Relaxed structures: Ag3Zn3CdSn

In Ag3Zn3CdSn, one Sn atom in 4 was replaced by Ga or Sb. All runs used one cell of 32 atoms, in which the atoms and the lattice relaxed.

Ag3Zn3CdSn (Pmm2), relaxed in PBEsol:
{"group": "Pmm2", "cell": {"a": 3.096, "b": 8.46, "c": 5.445}, "sites": [["Ag", "1b", 0, 0.5, 0.5181], ["Ag", "2h", 0.5, 0.2725, 0.2545], ["Cd", "1c", 0.5, 0, 0.9582], ["Sn", "1a", 0, 0, 0.4717], ["Zn", "1b", 0, 0.5, 0.0228], ["Zn", "2h", 0.5, 0.2949, 0.7601]]}

Ga substituting for Sn in Ag3Zn3CdSn (Pmm2), 1 in 4, relaxed in PBEsol:
{"group": "Amm2", "cell": {"a": 8.552, "b": 12.263, "c": 10.735}, "sites": [["Ag", "2b", 0.5, 0, 0.4934], ["Ag", "2b", 0.5, 0, 0.9934], ["Ag", "4e", 0.5, 0.2488, 0.4929], ["Ag", "8f", 0.2677, 0.1218, 0.3635], ["Ag", "8f", 0.2694, 0.1262, 0.8625], ["Cd", "4d", 0, 0.121, 0.7087], ["Cd", "4d", 0, 0.1239, 0.2135], ["Ga", "2a", 0, 0, 0.468], ["Sn", "2a", 0, 0, 0.9689], ["Sn", "4d", 0, 0.244, 0.469], ["Zn", "2b", 0.5, 0, 0.2462], ["Zn", "2b", 0.5, 0, 0.7471], ["Zn", "4e", 0.5, 0.2498, 0.7463], ["Zn", "8f", 0.2932, 0.1232, 0.6144], ["Zn", "8f", 0.2939, 0.126, 0.1151]]}

Sb substituting for Sn in Ag3Zn3CdSn (Pmm2), 1 in 4, relaxed in PBEsol:
{"group": "Amm2", "cell": {"a": 8.345, "b": 12.58, "c": 10.927}, "sites": [["Ag", "2b", 0.5, 0, 0.4939], ["Ag", "2b", 0.5, 0, 0.9925], ["Ag", "4e", 0.5, 0.249, 0.9936], ["Ag", "8f", 0.2732, 0.1253, 0.8613], ["Ag", "8f", 0.2741, 0.1259, 0.3619], ["Cd", "4d", 0, 0.1255, 0.2136], ["Cd", "4d", 0, 0.1263, 0.7132], ["Sb", "2a", 0, 0, 0.47], ["Sn", "2a", 0, 0, 0.971], ["Sn", "4d", 0, 0.2492, 0.9712], ["Zn", "2b", 0.5, 0, 0.2455], ["Zn", "2b", 0.5, 0, 0.7454], ["Zn", "4e", 0.5, 0.2486, 0.2456], ["Zn", "8f", 0.2956, 0.1236, 0.1138], ["Zn", "8f", 0.2974, 0.1265, 0.6148]]}
